Relaxed structures: Ga3AlN4

One point defect at a time was put into Ga3AlN4: N vacancy; Al vacancy; Ga-on-Al antisite. The perfect cell has 32 atoms. Its lattice was held, and the atoms relaxed.

A neutral N vacancy in Ga3AlN4 (I-42m), 32-atom cell, spin-polarized, relaxed in PBEsol (Quantum ESPRESSO):
31
Lattice="4.4695 -4.4695 0 -4.4695 -4.4695 0 -4.4695 0 -8.9356" pbc="T T T"
Ga -2.245 -6.694 -8.915
Al -4.46 -4.479 -8.927
Al -0.004 -4.465 -8.933
N -3.395 -7.844 -7.826
N -5.557 -5.574 -7.839
N -1.095 -5.545 -7.826
N -3.365 -3.382 -7.839
Ga -6.698 -4.468 -6.711
Ga -4.471 -2.241 -6.711
Ga -4.509 -6.736 -6.634
Ga -2.203 -4.43 -6.634
N -3.329 -5.61 -5.552
N -5.612 -3.327 -5.565
N -3.317 -1.153 -5.587
Al -2.234 -6.705 -4.471
Ga -4.471 -4.468 -4.475
Ga -0.026 -4.443 -4.539
Al -2.243 -2.227 -4.489
N -1.138 -5.605 -3.383
N -3.308 -3.33 -3.387
N 1.135 -3.331 -3.383
N -1.14 -1.161 -3.387
Ga 0.008 -6.699 -2.244
Ga -2.225 -4.47 -2.229
Ga 2.229 -4.477 -2.244
Ga 0 -2.244 -2.229
N -1.088 -7.851 -1.111
N -3.38 -5.56 -1.095
N 1.094 -5.564 -1.098
N -1.092 -3.377 -1.077
Ga -2.23 -6.709 -0.004

A neutral N vacancy in Ga3AlN4 (I-42m), 32-atom cell, spin-polarized, relaxed in r2SCAN (VASP):
31
Lattice="4.4718 -4.4718 0 -4.4718 -4.4718 0 -4.4718 0 -8.9361" pbc="T T T"
Ga -2.246 -6.698 -8.916
Al -4.462 -4.481 -8.929
Al -0.004 -4.468 -8.933
N -3.399 -7.851 -7.83
N -5.556 -5.572 -7.845
N -1.093 -5.544 -7.83
N -3.372 -3.387 -7.845
Ga -6.701 -4.47 -6.713
Ga -4.474 -2.243 -6.713
Ga -4.512 -6.739 -6.635
Ga -2.204 -4.431 -6.635
N -5.619 -3.325 -5.562
N -3.313 -1.159 -5.586
N -3.327 -5.617 -5.55
Al -2.234 -6.709 -4.472
Ga -4.473 -4.471 -4.477
Ga -0.025 -4.446 -4.539
Al -2.253 -2.219 -4.479
N -1.142 -5.613 -3.384
N -3.307 -3.329 -3.389
N 1.141 -3.33 -3.384
N -1.143 -1.164 -3.389
Ga 0.006 -6.703 -2.242
Ga -2.226 -4.473 -2.228
Ga 2.231 -4.478 -2.242
Ga 0.001 -2.246 -2.228
N -1.085 -7.859 -1.106
N -3.385 -5.559 -1.092
N 1.091 -5.563 -1.095
N -1.09 -3.382 -1.075
Ga -2.231 -6.712 -0.004

A neutral Al vacancy in Ga3AlN4 (I-42m), 32-atom cell, spin-polarized, relaxed in PBEsol (Quantum ESPRESSO):
{"group": "I-4m2", "cell": {"a": 6.321, "c": 17.871}, "sites": [["Al", "2b", 0, 0, 0.5], ["Al", "2c", 0, 0.5, 0.25], ["Al", "2d", 0, 0.5, 0.75], ["Ga", "4e", 0, 0, 0.2468], ["Ga", "4f", 0, 0.5, 0.5057], ["Ga", "16j", 0.2461, 0.2481, 0.3741], ["N", "8i", 0, 0.241, 0.5625], ["N", "8i", 0, 0.2505, 0.308], ["N", "8i", 0, 0.2578, 0.8126], ["N", "8i", 0, 0.2839, 0.0687]]}

A neutral Al vacancy in Ga3AlN4 (I-42m), 32-atom cell, spin-polarized, relaxed in r2SCAN (VASP) (doubtful):
{"group": "I-4m2", "cell": {"a": 6.324, "c": 17.872}, "sites": [["Al", "2b", 0, 0, 0.5], ["Al", "2c", 0, 0.5, 0.25], ["Al", "2d", 0, 0.5, 0.75], ["Ga", "4e", 0, 0, 0.2484], ["Ga", "4f", 0, 0.5, 0.5031], ["Ga", "16j", 0.247, 0.2497, 0.6258], ["N", "8i", 0, 0.2422, 0.5617], ["N", "8i", 0, 0.2539, 0.3095], ["N", "8i", 0, 0.2581, 0.8113], ["N", "8i", 0, 0.2725, 0.0681]]}

A neutral Ga-on-Al antisite in Ga3AlN4 (I-42m), 32-atom cell, relaxed in PBEsol (Quantum ESPRESSO):
{"group": "I-4m2", "cell": {"a": 6.321, "c": 17.871}, "sites": [["Al", "2b", 0, 0, 0.5], ["Al", "2c", 0, 0.5, 0.25], ["Al", "2d", 0, 0.5, 0.75], ["Ga", "2a", 0, 0, 0], ["Ga", "4e", 0, 0, 0.2494], ["Ga", "4f", 0, 0.5, 0.5001], ["Ga", "16j", 0.2489, 0.2492, 0.6255], ["N", "8i", 0, 0.2442, 0.5612], ["N", "8i", 0, 0.2497, 0.0629], ["N", "8i", 0, 0.2549, 0.3106], ["N", "8i", 0, 0.2564, 0.8114]]}

A neutral Ga-on-Al antisite in Ga3AlN4 (I-42m), 32-atom cell, relaxed in r2SCAN (VASP):
{"group": "I-4m2", "cell": {"a": 6.324, "c": 17.872}, "sites": [["Al", "2b", 0, 0, 0.5], ["Al", "2c", 0, 0.5, 0.25], ["Al", "2d", 0, 0.5, 0.75], ["Ga", "2a", 0, 0, 0], ["Ga", "4e", 0, 0, 0.2493], ["Ga", "4f", 0, 0.5, 0.5001], ["Ga", "16j", 0.2488, 0.2491, 0.6256], ["N", "8i", 0, 0.2433, 0.5611], ["N", "8i", 0, 0.2496, 0.063], ["N", "8i", 0, 0.2555, 0.3104], ["N", "8i", 0, 0.2572, 0.8112]]}
